La4Cs4Se3STe4 (R3m)

La4Cs4Se3STe4 was derived from LaTlSeTe (R3m) by replacing Tl by Cs, then replacing 25% of the Se by S in an ordered pattern.

How was it computed?
HSE06: hybrid DFT (our DFT code), gave the structure
r2SCAN: meta-GGA DFT (our DFT code), relaxed for itself

Computing times, on virtual CPUs of a shared AMD EPYC server
Method | k-points | One run
HSE06 (our DFT code) | 4×4×4 | 3.5 min on 8 CPUs
HSE06 (VASP) | 2×2×2 | not given
r2SCAN (our DFT code) | 4×4×4 | 2.4 min on 2 CPUs
r2SCAN+D4 (our DFT code) | 4×4×4 | 1.9 min on 2 CPUs
MN15 (VASP) | 2×2×2 | not given
One run is the wall time to compute the 16-atom cell from scratch, at fixed geometry with those k-points, plus any analysis of its bands, orbitals and charges, which differs between methods. Semilocal runs correct the energies, forces and stresses of HSE06 (VASP) for a coarse k-mesh, and a single run's time leaves them out.

Spin-orbit coupling is left out of the properties listed below, though the crystal holds Te. The formation energy's elemental references include the S8 molecule.

Where are the atoms?
The crystal is trigonal (R3m). Its primitive cell in extended XYZ format, in Å:
16
Lattice="-4.5876 7.946 0 -4.5876 -7.946 0 4.5876 -2.6487 8.6264" pbc="T T T"
S -4.588 0 5.863
Se -2.292 3.972 6.017
Se -2.296 -3.974 6.017
Se 0 0.002 6.017
Te -2.3 -6.618 2.643
Te 0 -2.649 2.665
Te -4.588 -2.656 2.643
Te -2.287 1.328 2.643
La 0 -5.335 4.511
La 2.326 -1.306 4.511
La -2.326 -1.306 4.511
La 0 2.649 4.502
Cs -4.588 -2.627 8.574
Cs -2.312 1.314 8.574
Cs -2.275 -6.632 8.574
Cs 0 -2.649 8.591

What is known of its stability?
At 0 K, PBEsol in our DFT code finds no imaginary vibration at the zone centre.

What does the calculation predict?
Band gap (eV): HSE06 gives 2.36, r2SCAN gives 2.05
Formation energy (eV/atom): HSE06 gives −1.858, r2SCAN gives −1.933
Volume per atom (Å³): HSE06 gives 39.31, r2SCAN gives 39.52

In HSE06 the gap is direct in this ordered cell; the valence edge is mainly Te p; the conduction edge is mainly La d. MN15 typically makes a semiconductor's gap 1.1 eV too wide. The hybrid MN15 in the program VASP disagrees on the band gap, giving 3.26 eV.